Zr4SeTe7 (P3m1)

This crystal was modelled from Mo4SeTe7 (P3m1; itself made from MoTe2 by substitution) by replacing Mo by Zr.

How was it computed?
The geometry is from rVV10 (our DFT code, 420 eV cutoff) under symmetry constraints. Single-point runs followed with r2SCAN (VASP).

Computing times, on virtual CPUs of a shared Intel Xeon (Granite Rapids) server
Method | k-points | One run
rVV10 (our DFT code) | 11×11×1 | 2.8 min on 1 CPU
r2SCAN (VASP) | 11×11×1 | not given
HSE06 (our DFT code) | 6×6×1 | 2.6 min on 8 CPUs
One run is the wall time to compute the 12-atom cell from scratch, at fixed geometry with those k-points, plus any analysis of its bands, orbitals and charges, which differs between methods.

The density of states is a broadened average over interpolated bands, and can be 20% or more from the value at the Fermi level itself. The geometry comes from the rVV10 functional, which tends to make lattice constants too large, by up to about 3%.

Where are the atoms?
The crystal is trigonal (P3m1). Its primitive cell in fractional coordinates:
a, b, c = 3.942, 3.942, 27.722 Å; α, β, γ = 90°, 90°, 120°
Se 0.3333 0.6667 0.8105
Zr 0.3333 0.6667 0.1224
Zr 0.6667 0.3333 0.3763
Zr 0.3333 0.6667 0.6303
Zr 0.6667 0.3333 0.8661
Te 0.3333 0.6667 0.3087
Te 0.6667 0.3333 0.0549
Te 0.6667 0.3333 0.19
Te 0.3333 0.6667 0.4439
Te 0.6667 0.3333 0.5627
Te 0.6667 0.3333 0.6978
Te 0.3333 0.6667 0.9363

What does the calculation predict?
Property | rVV10 | r2SCAN
Formation energy (eV/atom) | −0.783 | n/a
Volume per atom (Å³) | 31.09 | n/a
Bulk modulus (GPa) | 33 | n/a
Density of states within 0.4 eV of E_F (states/eV per atom) | 0.43 | 0.26
Shear modulus (GPa) | 13 | n/a
Highest phonon at Γ (cm⁻¹) | 214 | n/a

It has no band gap in rVV10, and the states at the Fermi level are mainly Zr d and Te p.

What is known of its stability?
At 0 K, rVV10 finds no imaginary vibration at the zone centre.